Relaxed structures: CdZn3O4

In CdZn3O4, every O atom was replaced by S or Se. Each began in the structure of CdZn3O4, and the atoms and the lattice relaxed within its symmetry.

CdZn3Se4 (P3m1), relaxed in PBEsol (GPAW):
{"group": "P3m1", "cell": {"a": 4.046, "c": 13.39}, "sites": [["Cd", "1a", 0, 0, 0.2445], ["Se", "1a", 0, 0, 0.0492], ["Se", "1a", 0, 0, 0.566], ["Se", "1b", "1/3", "2/3", 0.3259], ["Se", "1b", "1/3", "2/3", 0.8077], ["Zn", "1a", 0, 0, 0.7487], ["Zn", "1b", "1/3", "2/3", 0.5077], ["Zn", "1b", "1/3", "2/3", 0.9903]]}
